Relaxed structures: MgGeN2

Films of MgGeN2 with (010) faces were cut to different thicknesses. Each has the bulk's composition, and bare surfaces. Indices refer to the conventional cell of the ordered crystal (Pna21). The in-plane lattice was held at the bulk's, and all atoms relaxed.

The (010) surface of MgGeN2 (Pna21), 10.0 Å film, relaxed in PBEsol (Quantum ESPRESSO):
24
Lattice="5.1763 0 0 0 5.5 0 0 0 21.5358" pbc="T T F"
N 3.099 2.262 6.481
Mg 5.11 2.266 6.648
N 0.715 0.373 6.769
Ge 2.478 0.689 6.922
Mg 2.588 3.241 8.226
N 3.301 5.146 8.177
Ge 5.165 5.098 8.276
N 0.493 3.304 8.392
N 0.502 0.556 9.814
Ge 5.143 2.351 9.929
Mg 2.603 0.466 9.981
N 3.277 2.427 10.055
N 0.689 3.073 11.48
Ge 2.555 3.149 11.606
Mg 0.015 5.034 11.555
N 3.091 4.944 11.721
N 3.081 2.196 13.144
Ge 2.577 0.402 13.26
Mg -0.001 2.259 13.31
N 0.713 0.354 13.359
Ge 5.066 4.811 14.614
N 3.303 5.127 14.767
Mg 2.522 3.234 14.887
N 0.511 3.238 15.055

The (010) surface of MgGeN2 (Pna21), 13.3 Å film, relaxed in PBEsol (Quantum ESPRESSO):
32
Lattice="5.1763 0 0 0 5.5 0 0 0 24.855" pbc="T T F"
N 3.098 2.234 6.474
Mg 5.108 2.237 6.645
N 0.715 0.349 6.782
Ge 2.478 0.665 6.929
Mg 2.586 3.22 8.214
N 3.3 5.124 8.186
Ge 5.165 5.072 8.289
N 0.492 3.277 8.386
N 0.496 0.527 9.833
Ge 5.14 2.325 9.92
Mg 2.601 0.442 9.993
N 3.275 2.407 10.041
N 0.691 3.059 11.463
Ge 2.554 3.129 11.588
Mg 0.006 5.014 11.601
N 3.084 4.919 11.742
N 3.084 2.169 13.113
Ge 2.554 0.379 13.267
Mg 0.006 2.264 13.254
N 0.691 0.309 13.392
N 3.275 5.157 14.814
Mg 2.601 3.192 14.862
Ge 5.14 5.075 14.935
N 0.496 3.277 15.022
N 0.492 0.527 16.469
Mg 2.586 0.47 16.641
Ge 5.165 2.322 16.566
N 3.3 2.374 16.669
Ge 2.478 3.415 17.926
N 0.715 3.099 18.073
Mg 5.108 4.987 18.21
N 3.098 4.984 18.381
